Relaxed structures: Li2SnN2

Shear strain was applied to Li2SnN2 between [0001] and [1-100]. The strain is the decrease of the right angle between them, in hundredths of a radian. Indices refer to the conventional cell of the ordered crystal (P-3m1). Only the atoms relaxed in the strained cells.

Li2SnN2 (P-3m1), +1.12% shear strain between [0001] and [1-100], relaxed in PBEsol:
{"group": "C2/m", "cell": {"a": 5.641, "b": 3.257, "c": 5.441, "beta": 90.64}, "sites": [["Li", "4i", 0.1663, 0.5, 0.6214], ["N", "4i", 0.1674, 0.5, 0.2267], ["Sn", "2a", 0, 0, 0]]}

Li2SnN2 (P-3m1), +2.25% shear strain between [0001] and [1-100], relaxed in PBEsol:
{"group": "C2/m", "cell": {"a": 5.641, "b": 3.257, "c": 5.442, "beta": 91.29}, "sites": [["Li", "4i", 0.166, 0.5, 0.6214], ["N", "4i", 0.1682, 0.5, 0.2267], ["Sn", "2a", 0, 0, 0]]}

Li2SnN2 (P-3m1), +3.38% shear strain between [0001] and [1-100], relaxed in PBEsol:
{"group": "C2/m", "cell": {"a": 5.642, "b": 3.257, "c": 5.442, "beta": 91.94}, "sites": [["Li", "4i", 0.1657, 0.5, 0.6213], ["N", "4i", 0.169, 0.5, 0.2268], ["Sn", "2a", 0, 0, 0]]}
